Relaxed structures: Ga2Al2B3As7

The amount of S in Ga2Al2B3As7 was varied, by putting it in place of one As atom (site 1 of 4) in cells of 28 and 14 atoms. In each cell the atoms and the lattice relaxed.

Ga2Al2B3As7 (I-4m2), relaxed in r2SCAN+D3(BJ):
{"group": "I-4m2", "cell": {"a": 3.689, "c": 37.932}, "sites": [["Al", "4e", 0, 0, 0.2102], ["As", "2c", 0, 0.5, 0.25], ["As", "4f", 0, 0.5, 0.1096], ["As", "4f", 0, 0.5, 0.5299], ["As", "4f", 0, 0.5, 0.6697], ["B", "2b", 0, 0, 0.5], ["B", "4e", 0, 0, 0.3604], ["Ga", "4e", 0, 0, 0.0698]]}

Ga2Al2B3As7 (I-4m2), relaxed in HSE06:
{"group": "I-4m2", "cell": {"a": 3.699, "c": 38.148}, "sites": [["Al", "4e", 0, 0, 0.2102], ["As", "2c", 0, 0.5, 0.25], ["As", "4f", 0, 0.5, 0.1099], ["As", "4f", 0, 0.5, 0.5298], ["As", "4f", 0, 0.5, 0.6696], ["B", "2b", 0, 0, 0.5], ["B", "4e", 0, 0, 0.3603], ["Ga", "4e", 0, 0, 0.0699]]}

S substituting for As (site 1 of 4) in Ga2Al2B3As7 (I-4m2), 7.14% S, spin-polarized, relaxed in r2SCAN:
28
Lattice="-3.7821 3.678 -0.0369 -3.7821 -3.678 -0.0369 2.0765 1.8391 18.9319" pbc="T T T"
B -3.845 -0.004 0.084
As -1.984 -0.004 1.067
S -5.399 -0.004 1.218
Ga -1.702 1.812 2.628
Ga -5.484 1.858 2.591
As -3.609 -1.879 4.093
As -3.609 1.871 4.092
B -3.622 -0.003 5.217
B -3.632 3.674 5.256
As -5.519 -0.004 6.343
As -1.756 -0.003 6.384
Al -5.546 1.835 7.898
Al -1.759 1.836 7.938
As -3.665 -1.846 9.402
As -3.668 1.839 9.392
Al -3.681 0.001 10.928
Al -3.682 3.67 10.934
As -1.806 0 12.462
As -1.804 3.671 12.462
B -1.827 -1.843 13.608
B -1.813 1.835 13.621
As -3.734 1.836 14.703
As 0.08 1.835 14.79
Ga -3.699 0.027 16.262
Ga 0.083 -0.034 16.3
As -1.823 0.015 17.777
As -1.823 3.656 17.777
B 1.55 1.835 18.629

S substituting for As (site 1 of 4) in Ga2Al2B3As7 (I-4m2), 7.14% S, spin-polarized, relaxed in PBEsol:
28
Lattice="-3.7706 3.6632 -0.0331 -3.7706 -3.6632 -0.0331 2.0519 1.8317 18.8544" pbc="T T T"
B -3.843 -0.004 0.081
As -1.99 -0.004 1.076
S -5.43 -0.004 1.165
Ga -5.478 1.835 2.588
Ga -1.707 1.82 2.622
As -3.608 -1.866 4.085
As -3.609 1.859 4.083
B -3.618 -0.002 5.194
B -3.641 3.658 5.233
As -5.513 -0.004 6.292
As -1.762 -0.003 6.337
Al -5.541 1.825 7.863
Al -1.761 1.831 7.9
As -3.662 -1.838 9.372
As -3.666 1.832 9.357
Al -3.676 0.004 10.902
Al -3.677 3.653 10.908
As -1.806 0.001 12.442
As -1.803 3.655 12.441
B -1.828 -1.836 13.572
B -1.81 1.829 13.587
As -3.723 1.828 14.646
As 0.075 1.828 14.717
Ga -3.691 0.016 16.198
Ga 0.079 -0.023 16.231
As -1.817 0.02 17.72
As -1.817 3.636 17.72
B 1.527 1.828 18.549

S substituting for As (site 1 of 4) in Ga2Al2B3As7 (I-4m2), 7.14% S, spin-polarized, relaxed in r2SCAN+D3(BJ):
28
Lattice="-3.7632 3.6612 -0.036 -3.7631 -3.6611 -0.036 2.0623 1.8305 18.8544" pbc="T T T"
B -3.827 -0.004 0.082
As -1.975 -0.004 1.065
S -5.385 -0.004 1.205
Ga -5.46 1.847 2.579
Ga -1.696 1.806 2.615
As -3.594 -1.87 4.075
As -3.594 1.862 4.074
B -3.607 -0.003 5.193
B -3.618 3.657 5.234
As -5.494 -0.004 6.315
As -1.751 -0.003 6.356
Al -5.522 1.826 7.866
Al -1.753 1.828 7.905
As -3.65 -1.838 9.365
As -3.653 1.831 9.354
Al -3.664 0.002 10.885
Al -3.666 3.652 10.891
As -1.799 0 12.414
As -1.797 3.654 12.414
B -1.819 -1.834 13.555
B -1.806 1.827 13.568
As -3.717 1.828 14.646
As 0.079 1.827 14.731
Ga -3.679 0.027 16.199
Ga 0.084 -0.034 16.235
As -1.813 0.016 17.708
As -1.812 3.638 17.708
B 1.547 1.827 18.559

S substituting for As (site 1 of 4) in Ga2Al2B3As7 (I-4m2), 7.14% S, spin-polarized, relaxed in HSE06:
28
Lattice="-3.7763 3.6702 -0.0369 -3.7763 -3.6701 -0.037 2.0734 1.8353 18.9645" pbc="T T T"
B -3.84 -0.003 0.081
As -1.986 -0.004 1.059
S -5.387 -0.004 1.218
Ga -1.698 1.808 2.629
Ga -5.475 1.855 2.592
As -3.603 -1.874 4.108
As -3.603 1.867 4.107
B -3.617 -0.003 5.225
B -3.625 3.666 5.267
As -5.51 -0.004 6.349
As -1.753 -0.003 6.39
Al -5.538 1.831 7.912
Al -1.756 1.832 7.952
As -3.66 -1.842 9.419
As -3.663 1.835 9.409
Al -3.676 0.002 10.952
Al -3.676 3.661 10.958
As -1.804 0.001 12.491
As -1.801 3.662 12.491
B -1.824 -1.839 13.629
B -1.81 1.832 13.645
As -3.73 1.832 14.718
As 0.08 1.831 14.805
Ga -3.692 0.027 16.291
Ga 0.084 -0.034 16.328
As -1.82 0.02 17.814
As -1.82 3.643 17.814
B 1.545 1.832 18.658

S substituting for As (site 1 of 4) in Ga2Al2B3As7 (I-4m2), 14.3% S, relaxed in r2SCAN:
14
Lattice="0 -3.6643 0 -3.8242 0 0 1.9121 -1.8321 -18.3954" pbc="T T T"
B -1.912 -1.832 -18.179
S 0 -1.832 -17.376
Ga 0 -3.664 -15.947
As -1.912 -3.664 -14.52
B -1.912 -1.832 -13.371
As 0 -1.832 -12.284
Al 0 -3.664 -10.723
As -1.912 -3.664 -9.262
Al -1.912 -1.832 -7.72
As 0 -1.832 -6.222
B 0 -3.664 -5.066
As -1.912 -3.664 -3.945
Ga -1.912 -1.832 -2.411
As 0 -1.832 -0.939

S substituting for As (site 1 of 4) in Ga2Al2B3As7 (I-4m2), 14.3% S, relaxed in PBEsol:
14
Lattice="0 -3.6487 0 -3.808 0 0 1.904 -1.8243 -18.3548" pbc="T T T"
B -1.904 -1.824 -18.138
S 0 -1.824 -17.356
Ga 0 -3.649 -15.925
As -1.904 -3.649 -14.491
B -1.904 -1.824 -13.356
As 0 -1.824 -12.278
Al 0 -3.649 -10.705
As -1.904 -3.649 -9.24
Al -1.904 -1.824 -7.688
As 0 -1.824 -6.183
B 0 -3.649 -5.038
As -1.904 -3.649 -3.939
Ga -1.904 -1.824 -2.399
As 0 -1.824 -0.924

S substituting for As (site 1 of 4) in Ga2Al2B3As7 (I-4m2), 14.3% S, relaxed in r2SCAN+D3(BJ):
14
Lattice="0 -3.6471 0 -3.8085 0 0 1.9043 -1.8235 -18.3126" pbc="T T T"
B -1.904 -1.824 -18.097
S 0 -1.824 -17.3
Ga 0 -3.647 -15.879
As -1.904 -3.647 -14.459
B -1.904 -1.824 -13.314
As 0 -1.824 -12.229
Al 0 -3.647 -10.673
As -1.904 -3.647 -9.22
Al -1.904 -1.824 -7.682
As 0 -1.824 -6.192
B 0 -3.647 -5.04
As -1.904 -3.647 -3.927
Ga -1.904 -1.824 -2.399
As 0 -1.824 -0.935

S substituting for As (site 1 of 4) in Ga2Al2B3As7 (I-4m2), 14.3% S, relaxed in HSE06:
14
Lattice="0 -3.6639 0 -3.8042 0 0 1.9021 -1.8319 -18.4346" pbc="T T T"
B -1.902 -1.832 -18.245
S 0 -1.832 -17.405
Ga 0 -3.664 -15.974
As -1.902 -3.664 -14.532
B -1.902 -1.832 -13.395
As 0 -1.832 -12.313
Al 0 -3.664 -10.749
As -1.902 -3.664 -9.278
Al -1.902 -1.832 -7.735
As 0 -1.832 -6.227
B 0 -3.664 -5.079
As -1.902 -3.664 -3.966
Ga -1.902 -1.832 -2.426
As 0 -1.832 -0.937
